Orthorhombic Pb3TeO6 from first principles

This crystal was derived from Pb3SeO6 (Cmcm; itself made from Pb3SO6 by substitution) by replacing Se by Te.

How was it computed?
Structure relaxed by rev-vdW-DF2 in the program VASP. Also run on that structure: the hybrid PBE0@PBE (GPAW) and LAK (VASP).

Computing times, on virtual CPUs of a shared server
Method | k-points | One run
rev-vdW-DF2 (VASP) | 3×3×4 | not given
LAK (VASP) | 3×3×4 | not given
PBE0@PBE (GPAW) | 2×2×2 | 4.3 min on 8 CPUs
One run is the wall time to compute the 20-atom cell from scratch, at fixed geometry with those k-points, plus any analysis of its bands, orbitals and charges, which differs between methods.

A machine-learned potential finds that this structure, once disturbed, distorts and gains at least 58 meV per atom. Spin-orbit coupling is left out of the properties listed below, though the crystal holds Pb and Te.

Where are the atoms?
The crystal is orthorhombic (Cmcm). Its primitive cell in extended XYZ format, in Å:
20
Lattice="5.5092 -6.2141 0 5.5092 6.2141 0 0 0 6.0179" pbc="T T T"
O 3.947 0.787 1.504
O 1.488 0 0
O 5.509 2.858 6.007
O 5.509 2.858 3.02
O 3.947 -0.787 4.513
O 9.531 0 3.009
O 5.509 -2.858 2.998
O 7.071 0.787 1.504
O 7.071 -0.787 4.513
O 5.509 -2.858 0.011
O 9.531 0 0
O 1.488 0 3.009
Te 5.509 1.808 1.504
Te 5.509 -1.808 4.513
Pb 5.509 -4.966 1.504
Pb 2.701 -1.179 1.504
Pb 8.318 -1.179 1.504
Pb 5.509 4.966 4.513
Pb 2.701 1.179 4.513
Pb 8.318 1.179 4.513

What does the calculation predict?
Band gap (eV): rev-vdW-DF2 gives 0.92, PBE0@PBE gives 2.62, LAK gives 1.24
Formation energy (eV/atom): rev-vdW-DF2 gives −1.118
Volume per atom (Å³): rev-vdW-DF2 gives 20.60
Harmonic-mean electron mass (m_e): rev-vdW-DF2 gives 0.728, LAK gives 0.603

In rev-vdW-DF2 the gap is nearly direct; the valence edge is mainly O p and Pb s.